FeNi5Zn2C2 (I4/mmm)

This crystal was derived from Fe3ZnC (Pm-3m) by replacing 83.3% of the Fe by Ni in an ordered pattern.

We optimised the atoms and lattice with plane-wave r2SCAN, keeping the symmetry. For comparison we relaxed it with the hybrid HSE06 and PBEsol.

Computing times, on virtual CPUs of a shared Intel Xeon server
Method | k-points | One run
r2SCAN | 8×8×8 | 1.7 min on 1 CPU
PBEsol | 8×8×8 | 84 s on 1 CPU
HSE06 | 8×8×8 | 1.7 min on 8 CPUs
PBEsol+DMFT (w2dynamics) | 8×8×8 | not given
One run is the wall time to compute the 10-atom cell from scratch, at fixed geometry with those k-points, plus any analysis of its bands, orbitals and charges, which differs between methods. DMFT's k-points and times are for primitive cells, which can have fewer atoms, and one run covers its bands and all the iterations of its loop.

The properties listed below are for a state with no moment on Fe or Ni. The formation energy's elemental references include diamond-cubic C. HSE06 tends to make a metal's bands too wide and its moments too large, so a GGA is often nearer to measurement. The density of states is a broadened average over interpolated bands, and can be 20% or more from the value at the Fermi level itself.

data_FeNi5Zn2C2
_symmetry_space_group_name_H-M 'I4/mmm'
_symmetry_Int_Tables_number 139
_cell_length_a 5.306
_cell_length_b 5.306
_cell_length_c 7.347
_cell_angle_alpha 90
_cell_angle_beta 90
_cell_angle_gamma 90
loop_
_atom_site_label
_atom_site_fract_x
_atom_site_fract_y
_atom_site_fract_z
C1 0 0 0.2525
Ni1 0.25 0.25 0.25
Ni2 0 0 0
Fe1 0 0 0.5
Zn1 0 0.5 0

Property | r2SCAN | HSE06 | PBEsol
Formation energy (eV/atom) | −0.005 | 0.085 | −0.092
Volume per atom (Å³) | 10.34 | 10.32 | 10.24
Bulk modulus (GPa) | n/a | n/a | 227
Density of states within 0.4 eV of E_F (states/eV per atom) | 0.60 | 0.30 | 0.67
Shear modulus (GPa) | n/a | n/a | 90
Debye temperature from elasticity (K) | n/a | n/a | 509

It has no band gap in r2SCAN, and the states at the Fermi level are mainly Ni d. It has none in HSE06 either. Dynamical mean-field theory (PBEsol+DMFT in w2dynamics; U = 6.6 eV and J = 0.82 eV on Fe d; U = 8.5 eV and J = 0.93 eV on Ni d) describes the paramagnet at 600 K. Such results depend on U and J. The paramagnet is a Fermi liquid. It has a mass enhancement of 1.4 and no large unscreened d moment.

At 0 K, r2SCAN finds no imaginary vibration at the zone centre. Its r2SCAN energy of mixing from Fe3ZnC and Ni3ZnC in the Pm-3m structure is +30 meV/atom.